Relaxed structures: HfTi7C4N4

The amount of Fe in HfTi7C4N4 was varied, by putting it in place of one Ti atom (site 4 of 7) in cells of 48 and 16 atoms. In each cell the atoms and the lattice relaxed.

Fe substituting for Ti (site 4 of 7) in HfTi7C4N4 (R3m), 4.76% Fe, spin-polarized, relaxed in r2SCAN:
48
Lattice="-4.5916 2.6511 0.0001 4.5915 2.6509 -0.0002 -1.5297 -0.8832 -19.9343" pbc="T T T"
C 0.001 0 -18.777
C -1.53 2.652 -18.777
C 1.531 2.651 -18.777
Ti -1.53 0.887 -17.491
Ti 1.529 0.883 -17.491
Ti 0.003 3.534 -17.491
C -3.06 1.768 -16.264
C 0.001 1.768 -16.264
C 3.062 1.768 -16.251
Ti 0.001 0.001 -15.031
Ti -1.53 2.651 -15.03
Ti 1.531 2.652 -15.031
C -1.53 0.905 -13.743
C 1.513 0.874 -13.742
C 0.019 3.525 -13.743
Fe 3.062 1.768 -12.706
Ti -3.06 1.768 -12.574
Ti 0.001 1.768 -12.574
N 0.03 0.017 -11.243
N -1.53 2.616 -11.243
N 1.5 2.669 -11.243
Hf -1.53 0.874 -9.93
Hf 1.539 0.889 -9.93
Hf -0.009 3.54 -9.93
C -3.061 1.767 -8.565
C 0 1.767 -8.565
C 3.061 1.767 -8.558
Ti 0.002 0.001 -7.35
Ti -1.53 2.649 -7.349
Ti 1.529 2.652 -7.349
N -1.53 0.884 -6.092
N 1.531 0.884 -6.092
N 0 3.535 -6.092
Ti -3.062 1.768 -4.895
Ti 0 1.767 -4.895
Ti 3.062 1.768 -4.894
N 0 0 -3.695
N -1.53 2.651 -3.695
N 1.53 2.651 -3.695
Ti -1.529 0.883 -2.505
Ti 1.53 0.883 -2.505
Ti 0 3.536 -2.505
N -3.061 1.767 -1.298
N 0 1.768 -1.298
N 3.061 1.767 -1.298
Ti 0 0 -0.018
Ti -1.531 2.651 -0.022
Ti 1.53 2.651 -0.022

Fe substituting for Ti (site 4 of 7) in HfTi7C4N4 (R3m), 4.76% Fe, spin-polarized, relaxed in PBEsol:
48
Lattice="-4.5482 2.6259 0 4.5481 2.6259 0.0001 -1.5163 -0.8754 -19.7398" pbc="T T T"
C 0 0 -18.573
C -1.516 2.626 -18.573
C 1.516 2.626 -18.573
Ti -1.516 0.878 -17.309
Ti 1.514 0.874 -17.309
Ti 0.002 3.5 -17.309
C -3.032 1.751 -16.088
C 0 1.75 -16.088
C 3.032 1.75 -16.061
Ti 0.007 0.004 -14.842
Ti -1.516 2.618 -14.842
Ti 1.509 2.63 -14.842
C -1.516 0.853 -13.588
C 1.535 0.886 -13.589
C -0.02 3.512 -13.588
Fe 3.031 1.75 -12.574
Ti -3.032 1.75 -12.41
Ti 0 1.751 -12.41
N 0.01 0.006 -11.204
N -1.516 2.613 -11.205
N 1.505 2.632 -11.205
Hf -1.516 0.865 -9.85
Hf 1.525 0.88 -9.85
Hf -0.009 3.506 -9.85
C -3.032 1.751 -8.498
C 0 1.751 -8.498
C 3.032 1.75 -8.497
Ti 0 0 -7.292
Ti -1.516 2.626 -7.292
Ti 1.516 2.626 -7.292
N -1.516 0.875 -6.046
N 1.516 0.875 -6.046
N -0.001 3.502 -6.046
Ti -3.032 1.751 -4.858
Ti 0 1.75 -4.858
Ti 3.033 1.751 -4.851
N 0 0 -3.666
N -1.516 2.625 -3.666
N 1.516 2.626 -3.666
Ti -1.515 0.875 -2.478
Ti 1.515 0.874 -2.478
Ti 0 3.502 -2.478
N -3.032 1.751 -1.273
N 0 1.751 -1.273
N 3.032 1.751 -1.273
Ti 0 0 -0.025
Ti -1.516 2.626 -0.031
Ti 1.516 2.626 -0.031

Fe substituting for Ti (site 4 of 7) in HfTi7C4N4 (R3m), 14.3% Fe, spin-polarized, relaxed in r2SCAN:
16
Lattice="1.526 2.6431 0 -1.526 2.6431 0 0 -1.7621 19.6036" pbc="T T T"
Ti 0 0 0.01
C 0 3.524 1.214
Ti 0 1.762 2.49
C 0 0 3.73
Ti 0 3.524 4.981
C 0 1.762 6.254
Fe 0 0 7.14
N 0 3.524 8.439
Hf 0 1.762 9.674
C 0 0 11.07
Ti 0 3.524 12.288
N 0 1.762 13.547
Ti 0 0 14.738
N 0 3.524 15.946
Ti 0 1.762 17.151
N 0 0 18.354

Fe substituting for Ti (site 4 of 7) in HfTi7C4N4 (R3m), 14.3% Fe, spin-polarized, relaxed in PBEsol:
16
Lattice="1.5188 2.6306 0 -1.5188 2.6306 0 0 -1.7537 19.3499" pbc="T T T"
Ti 0 0 0.036
C 0 3.507 1.214
Ti 0 1.754 2.493
C 0 0 3.703
Ti 0 3.507 4.925
C 0 1.754 6.245
Fe 0 0 6.996
N 0 3.507 8.286
Hf 0 1.754 9.501
C 0 0 10.907
Ti 0 3.507 12.112
N 0 1.754 13.356
Ti 0 0 14.551
N 0 3.507 15.742
Ti 0 1.754 16.925
N 0 0 18.131
